Relaxed structures: TiTaSi2

The amount of Zr in TiTaSi2 was varied, by putting it in place of one Ti atom in cells of 36 and 16 atoms. In each cell the atoms and the lattice relaxed.

TiTaSi2 (P-6m2), relaxed in LDA (GPAW):
{"group": "P-6m2", "cell": {"a": 2.888, "c": 8.212}, "sites": [["Si", "2h", "1/3", "2/3", 0.2545], ["Ta", "1e", "2/3", "1/3", 0], ["Ti", "1f", "2/3", "1/3", 0.5]]}

TiTaSi2 (P-6m2), relaxed in SCAN (VASP):
{"group": "P-6m2", "cell": {"a": 2.908, "c": 8.3}, "sites": [["Si", "2h", "1/3", "2/3", 0.2526], ["Ta", "1e", "2/3", "1/3", 0], ["Ti", "1f", "2/3", "1/3", 0.5]]}

Zr substituting for Ti in TiTaSi2 (P-6m2), 11.1% Zr, relaxed in PBEsol (VASP):
{"group": "Amm2", "cell": {"a": 8.291, "b": 8.739, "c": 15.216}, "sites": [["Si", "4c", 0.2508, 0, 0.2066], ["Si", "4c", 0.2532, 0, 0.8781], ["Si", "4c", 0.2547, 0, 0.5445], ["Si", "8f", 0.2508, 0.1738, 0.3806], ["Si", "8f", 0.2532, 0.1668, 0.0447], ["Si", "8f", 0.2548, 0.1676, 0.7118], ["Ta", "2a", 0, 0, 0.3223], ["Ta", "2a", 0, 0, 0.6558], ["Ta", "2a", 0, 0, 0.989], ["Ta", "4d", 0, 0.166, 0.822], ["Ta", "4d", 0, 0.1663, 0.4896], ["Ta", "4d", 0, 0.1677, 0.1555], ["Ti", "2b", 0.5, 0, 0.6557], ["Ti", "2b", 0.5, 0, 0.989], ["Ti", "4e", 0.5, 0.1624, 0.8226], ["Ti", "4e", 0.5, 0.1684, 0.1533], ["Ti", "4e", 0.5, 0.1691, 0.491], ["Zr", "2b", 0.5, 0, 0.3222]]}

Zr substituting for Ti in TiTaSi2 (P-6m2), 25% Zr, relaxed in PBEsol (VASP):
16
Lattice="2.9241 0 5.1037 -2.9241 0 5.1037 0 -8.3314 0" pbc="T T T"
Si 0 -6.253 3.18
Si 0 -2.078 3.18
Zr 0 -4.166 4.932
Ta 0 0 4.935
Si -1.51 -6.253 5.82
Si 1.51 -6.253 5.82
Si -1.51 -2.079 5.82
Si 1.51 -2.079 5.82
Ti -1.462 -4.166 7.485
Ti 1.462 -4.166 7.485
Ta -1.451 0 7.493
Ta 1.451 0 7.493
Si 0 -6.206 8.344
Si 0 -2.126 8.344
Ti 0 -4.166 10.041
Ta 0 0 10.026

Zr substituting for Ti in TiTaSi2 (P-6m2), 25% Zr, relaxed in LDA (GPAW):
16
Lattice="2.9149 0 5.0537 -2.9149 0 5.0537 0 -8.274 0" pbc="T T T"
Si 0 -6.211 3.148
Si 0 -2.063 3.148
Zr 0 -4.137 4.888
Ta 0 0 4.889
Si -1.505 -6.211 5.76
Si 1.505 -6.211 5.76
Si -1.505 -2.063 5.76
Si 1.505 -2.063 5.76
Ti -1.46 -4.137 7.414
Ti 1.46 -4.137 7.414
Ta -1.447 0 7.422
Ta 1.447 0 7.422
Si 0 -6.163 8.259
Si 0 -2.111 8.259
Ti 0 -4.137 9.945
Ta 0 0 9.93

Zr substituting for Ti in TiTaSi2 (P-6m2), 25% Zr, relaxed in SCAN (VASP):
16
Lattice="2.8952 0 5.1637 -2.8952 0 5.1637 0 -8.3615 0" pbc="T T T"
Si 0 -6.287 3.231
Si 0 -2.075 3.231
Zr 0 -4.181 4.971
Ta 0 0 4.988
Si -1.489 -6.286 5.902
Si 1.489 -6.286 5.902
Si -1.489 -2.075 5.902
Si 1.489 -2.075 5.902
Ti -1.446 -4.181 7.55
Ti 1.446 -4.181 7.55
Ta -1.439 0 7.575
Ta 1.439 0 7.575
Si 0 -6.248 8.459
Si 0 -2.114 8.459
Ti 0 -4.181 10.131
Ta 0 0 10.14
